Relaxed structures: Y2ScInN4

One point defect at a time was put into Y2ScInN4: Sc-on-In antisite; In interstitial. The perfect cell has 32 atoms. Its lattice was held, and the atoms relaxed.

A neutral Sc-on-In antisite in Y2ScInN4 (R3m), 32-atom cell, relaxed in PBEsol (VASP):
{"group": "R3m", "cell": {"a": 6.704, "c": 32.232}, "sites": [["In", "9b", 0, 0.5, 0.2519], ["N", "3a", 0, 0, 0.1249], ["N", "3a", 0, 0, 0.3712], ["N", "3a", 0, 0, 0.6267], ["N", "3a", 0, 0, 0.8785], ["N", "9b", 0.0009, 0.5004, 0.1253], ["N", "9b", 0.01, 0.505, 0.8781], ["N", "9b", 0.1669, 0.3339, 0.704], ["N", "9b", 0.171, 0.342, 0.9607], ["Sc", "3a", 0, 0, 0.2522], ["Sc", "3a", 0, 0, 0.9973], ["Sc", "9b", 0.001, 0.5005, 0.9975], ["Y", "3a", 0, 0, 0.5025], ["Y", "3a", 0, 0, 0.7471], ["Y", "9b", 0.1667, 0.3334, 0.0806], ["Y", "9b", 0.1668, 0.3337, 0.8353]]}

A neutral In interstitial in Y2ScInN4 (R3m), 32-atom cell, relaxed in PBEsol (VASP):
{"group": "R3m", "cell": {"a": 6.704, "c": 32.232}, "sites": [["In", "3a", 0, 0, 0.723], ["In", "3a", 0, 0, 0.7975], ["In", "9b", 0.1684, 0.3369, 0.0843], ["N", "3a", 0, 0, 0.1272], ["N", "3a", 0, 0, 0.3765], ["N", "3a", 0, 0, 0.6241], ["N", "3a", 0, 0, 0.8685], ["N", "9b", 0.0007, 0.5004, 0.6233], ["N", "9b", 0.0049, 0.5024, 0.8716], ["N", "9b", 0.027, 0.5135, 0.1281], ["N", "9b", 0.1743, 0.3485, 0.7079], ["Sc", "3a", 0, 0, 0.4997], ["Sc", "9b", 0.1882, 0.3764, 0.8373], ["Y", "3a", 0, 0, 0.2494], ["Y", "3a", 0, 0, 0.9986], ["Y", "9b", 0.0113, 0.5056, 0.9965], ["Y", "9b", 0.1673, 0.3346, 0.5802]]}
